Trigonal Ag8CuIn3 from first principles

The starting structure is that of Ag (P6_3/mmc), with 1/4 of the Ag replaced by In and 1/12 of the Ag replaced by Cu in one ordered arrangement.

Method
r2SCAN: meta-GGA DFT (our DFT code), gave the structure
HSE06: hybrid DFT (our DFT code), relaxed for itself
PBEsol: plane-wave DFT (our DFT code), relaxed for itself

Computing times, on virtual CPUs of a shared AMD EPYC server
Method | k-points | One run
r2SCAN (our DFT code) | 11×11×1 | 74 s on 1 CPU
r2SCAN (VASP) | 11×11×1 | not given
PBEsol (our DFT code) | 11×11×1 | 39 s on 1 CPU
MS-B86bl (VASP) | 11×11×1 | not given
r2SCAN+SOC (our DFT code) | 11×11×1 | 1.7 min on 2 CPUs
HISS (our DFT code) | 10×10×1 | 84 s on 6 CPUs
HSE06 (our DFT code) | 10×10×1 | 97 s on 6 CPUs
One run is the wall time to compute the 12-atom cell from scratch, at fixed geometry with those k-points, plus any analysis of its bands, orbitals and charges, which differs between methods.

HSE06 tends to make a metal's bands too wide and its moments too large, so a GGA is often nearer to measurement. The density of states is a broadened average over interpolated bands, and can be 20% or more from the value at the Fermi level itself.

Structure
data_Ag8CuIn3
_symmetry_space_group_name_H-M 'P3m1'
_symmetry_Int_Tables_number 156
_cell_length_a 3.008
_cell_length_b 3.008
_cell_length_c 28.809
_cell_angle_alpha 90
_cell_angle_beta 90
_cell_angle_gamma 120
loop_
_atom_site_label
_atom_site_fract_x
_atom_site_fract_y
_atom_site_fract_z
Cu1 0 0 0.3479
Ag1 0 0 0.9866
Ag2 0.6667 0.3333 0.2784
Ag3 0 0 0.497
Ag4 0.3333 0.6667 0.4175
Ag5 0.6667 0.3333 0.5768
Ag6 0 0 0.6565
Ag7 0 0 0.8266
Ag8 0.6667 0.3333 0.9065
In1 0 0 0.1897
In2 0.3333 0.6667 0.0749
In3 0.3333 0.6667 0.7416

Stability
At 0 K, PBEsol finds a vibration that is very soft or unstable. In r2SCAN it is unstable against its elements.

Properties
Formation energy (eV/atom): r2SCAN gives 0.081, HSE06 gives 0.056, PBEsol gives 0.081
Volume per atom (Å³): r2SCAN gives 18.81, HSE06 gives 19.08, PBEsol gives 18.12
Density of states within 0.4 eV of E_F (states/eV per atom): r2SCAN gives 0.29, HSE06 gives 0.23, PBEsol gives 0.30
Highest phonon at Γ (cm⁻¹): PBEsol gives 211

It has no band gap in r2SCAN. It has none in HISS or HSE06 either.